Tetragonal Sn2CGe from first principles

Sn2CGe was built from Si2CGe (P-4m2; itself made from SiC by substitution) by replacing Si by Sn.

Structure relaxed by r2SCAN in the program VASP. Relaxed separately: the machine-learned potential PET-OMat-S.

Computing times, on virtual CPUs of a shared Intel Xeon (Granite Rapids) server
Method | k-points | One run
r2SCAN (VASP) | 10×10×7 | not given
r2SCAN (GPAW) | 10×10×7 | 4.2 min on 2 CPUs
PET-OMat-S | n/a | under 1 s on 1 CPU
One run is the wall time to compute the 4-atom cell from scratch, at fixed geometry with those k-points, plus any analysis of its bands, orbitals and charges, which differs between methods.

The density of states is a broadened average over interpolated bands, and can be 20% or more from the value at the Fermi level itself. The formation energy's elemental references include diamond-cubic C.

The crystal is tetragonal (P-4m2). Its primitive cell in fractional coordinates:
a, b, c = 3.932, 3.932, 5.664 Å; α, β, γ = 90°, 90°, 90°
C 0.5 0.5 0.5
Sn 0.5 0 0.7094
Sn 0 0.5 0.2906
Ge 0 0 0

At 0 K, PET-OMat-S finds no imaginary vibration in a supercell of 32 atoms. In r2SCAN it is unstable against its elements.

Property | Method and value
Formation energy (eV/atom) | r2SCAN gives 0.618, PET-OMat-S gives 0.601
Volume per atom (Å³) | r2SCAN gives 21.89, PET-OMat-S gives 22.65
Bulk modulus (GPa) | PET-OMat-S gives 66
Density of states at E_F (states/eV per atom) | r2SCAN gives 0.09

It has no band gap in r2SCAN, and the states at the Fermi level are mainly Ge p and Sn p.